Computed properties of NiPtCuAl (Pmmm)

NiPtCuAl was derived from Pt2CuAl (P4/mmm) by replacing 50% of the Pt by Ag in an ordered pattern, then replacing Ag by Ni.

Method
We optimised the atoms and lattice with plane-wave r2SCAN in our DFT code, keeping the symmetry. We then ran RPA@r2SCAN (VASP) on the result. For comparison we relaxed it with the hybrid HSE06 (our DFT code) and PBEsol (our DFT code).

Computing times, on virtual CPUs of a shared AMD EPYC server
Method | k-points | One run
r2SCAN (our DFT code) | 10×9×9 | 43 s on 1 CPU
PBEsol (our DFT code) | 10×9×9 | 21 s on 1 CPU
SCAN (VASP) | 10×9×9 | not given
OFR2 (VASP) | 10×9×9 | not given
HSE06 (our DFT code) | 8×7×7 | 43 s on 2 CPUs
RPA@r2SCAN (VASP) | n/a | not given
PBEsol+DMFT (w2dynamics) | 14×12×12 | not given
One run is the wall time to compute the 4-atom cell from scratch, at fixed geometry with those k-points, plus any analysis of its bands, orbitals and charges, which differs between methods. The RPA's time for a cell covers about twenty starts of its program, on the primitive cell and several k-meshes, which count as one run. DMFT's k-points and times are for primitive cells, which can have fewer atoms, and one run covers its bands and all the iterations of its loop.

The properties listed below are for a state with no moment on Ni. The RPA's numerical error is about 5 meV per atom in a crystal with a clear gap and 15 in one without, or at times three times that, so it doesn't resolve smaller differences. Its formation energies count from magnetic elements whose own energies can be 0.1 to 0.2 eV per atom off. HSE06 tends to make a metal's bands too wide and its moments too large, so a GGA is often nearer to measurement. The density of states is a broadened average over interpolated bands, and can be 20% or more from the value at the Fermi level itself.

Structure
The crystal is orthorhombic (Pmmm). Its primitive cell in fractional coordinates:
a, b, c = 3.517, 3.756, 3.803 Å; α, β, γ = 90°, 90°, 90°
Al 0 0.5 0.5
Cu 0 0 0
Ni 0.5 0.5 0
Pt 0.5 0 0.5

Stability
At 0 K, r2SCAN finds no imaginary vibration at the zone centre.

Properties
Property | r2SCAN | HSE06 | PBEsol | RPA@r2SCAN
Formation energy (eV/atom) | −0.580 | −0.630 | −0.574 | −0.558
Volume per atom (Å³) | 12.56 | 12.63 | 12.45 | n/a
Bulk modulus (GPa) | n/a | 192 | 205 | n/a
Density of states at E_F (states/eV per atom) | 0.27 | 0.22 | 0.27 | n/a
Shear modulus (GPa) | n/a | 86 | 93 | n/a
Debye temperature from elasticity (K) | n/a | 395 | 409 | n/a

It has no band gap in r2SCAN. It has none in HSE06 either. The machine-learned potential SevenNet-l3i5 disagrees on the shear modulus, giving 60 GPa. The force field EAM has no result, as it relaxes the crystal to another structure. Dynamical mean-field theory (PBEsol+DMFT in w2dynamics; U = 8.5 eV and J = 0.93 eV on Ni d) describes the paramagnet at 600 K. Such results depend on U and J. The paramagnet is a Fermi liquid. It has a mass enhancement of 1.2 and no large unscreened d moment.